Relaxed structures: Ca2PbO4

In Ca2PbO4, every Pb atom was replaced by Ge, Sn or Hf. Each began in the structure of Ca2PbO4, and the atoms and the lattice relaxed within its symmetry.

Ca2GeO4 (Pbam), unstable to distortion according to a learned potential, relaxed in PBE (VASP):
{"group": "Pbam", "cell": {"a": 5.733, "b": 9.412, "c": 3.175}, "sites": [["Ca", "4h", 0.0779, 0.3188, 0.5], ["Ge", "2a", 0, 0, 0], ["O", "4g", 0.1232, 0.8175, 0], ["O", "4h", 0.2163, 0.0509, 0.5]]}

Ca2SnO4 (Pbam), relaxed in r2SCAN (VASP):
{"group": "Pbam", "cell": {"a": 5.763, "b": 9.733, "c": 3.276}, "sites": [["Ca", "4h", 0.0705, 0.3184, 0.5], ["O", "4g", 0.1356, 0.8072, 0], ["O", "4h", 0.2271, 0.0484, 0.5], ["Sn", "2a", 0, 0, 0]]}

Ca2HfO4 (Pbam), relaxed in PBE (VASP):
{"group": "Pbam", "cell": {"a": 5.746, "b": 9.954, "c": 3.278}, "sites": [["Ca", "4h", 0.0663, 0.3197, 0.5], ["Hf", "2a", 0, 0, 0], ["O", "4g", 0.1371, 0.8075, 0], ["O", "4h", 0.227, 0.0439, 0.5]]}

Ca2SnO4 (Pbam), held on the lattice of Ca2PbO4, relaxed in r2SCAN (VASP):
{"group": "Pbam", "cell": {"a": 5.851, "b": 9.792, "c": 3.395}, "sites": [["Ca", "4h", 0.0722, 0.3166, 0.5], ["O", "4g", 0.1361, 0.8084, 0], ["O", "4h", 0.2229, 0.0496, 0.5], ["Sn", "2a", 0, 0, 0]]}

Ca2SnO4 (Pbam), held on the lattice of Ca2PbO4, relaxed in PBE (VASP):
{"group": "Pbam", "cell": {"a": 5.893, "b": 9.928, "c": 3.424}, "sites": [["Ca", "4h", 0.072, 0.3169, 0.5], ["O", "4g", 0.1366, 0.8083, 0], ["O", "4h", 0.2255, 0.0491, 0.5], ["Sn", "2a", 0, 0, 0]]}
